ScVFe2 (P4/mmm)

The starting structure is a calculated one from the Alexandria database (agm001814467).

How was it computed?
The geometry is from r2SCAN (VASP, 500 eV cutoff) under symmetry constraints. Single-point runs followed with the hybrid HSE06 (VASP) and PBEsol+SOC (VASP). Values from PBEsol (GPAW) follow a separate relaxation.

Computing times, on virtual CPUs of a shared AMD EPYC server
Method | k-points | One run
r2SCAN (VASP) | 12×12×6 | not given
r2SCAN (GPAW) | 12×12×6 | 76 s on 6 CPUs
PBEsol (GPAW) | 12×12×6 | 91 s on 2 CPUs
PBEsol+SOC (VASP) | 12×12×6 | not given
r2SCAN-L (VASP) | 12×12×6 | not given
r2SCAN+rVV10 (VASP) | 12×12×6 | not given
HSE06 (VASP) | 12×12×6 | not given
One run is the wall time to compute the 4-atom cell from scratch, at fixed geometry with those k-points, plus any analysis of its bands, orbitals and charges, which differs between methods. HSE06 (VASP) takes its exact exchange from every second k-point along each axis.

The properties listed below are for a state with no moment on Fe. The Fermi velocity is from interpolated bands, which at times puts it 10 to 20% too low. HSE06 tends to make a metal's bands too wide and its moments too large, so a GGA is often nearer to measurement. The density of states is a broadened average over interpolated bands, and can be 20% or more from the value at the Fermi level itself.

Where are the atoms?
The crystal is tetragonal (P4/mmm). Its primitive cell in extended XYZ format, in Å:
4
Lattice="2.9333 0 0 0 2.9333 0 0 0 6.0845" pbc="T T T"
Sc 0 0 0
V 0 0 3.042
Fe 1.467 1.467 1.707
Fe 1.467 1.467 4.378

What does the calculation predict?
Method | Formation energy (eV/atom) | Volume per atom (Å³) | Density of states at E_F (states/eV per atom) | Mean Fermi velocity (10⁵ m/s)
r2SCAN | 0.050 | 13.09 | 0.47 | 1.9
HSE06 | n/a | n/a | 0.15 | n/a
PBEsol | −0.201 | 12.86 | 0.59 | 1.9
PBEsol+SOC | n/a | n/a | 0.63 | n/a

It has no band gap in r2SCAN, and the states at the Fermi level are mainly Fe d and V d. It has none in HSE06 either. With 16×16×8 k-points in place of 12×12×6, r2SCAN gives a mean Fermi velocity of 2.1 × 10⁵ m/s.

What is known of its stability?
At 0 K, vdW-DF3-opt2 in the program Quantum ESPRESSO finds no imaginary vibration at the zone centre. In r2SCAN it is unstable against its elements.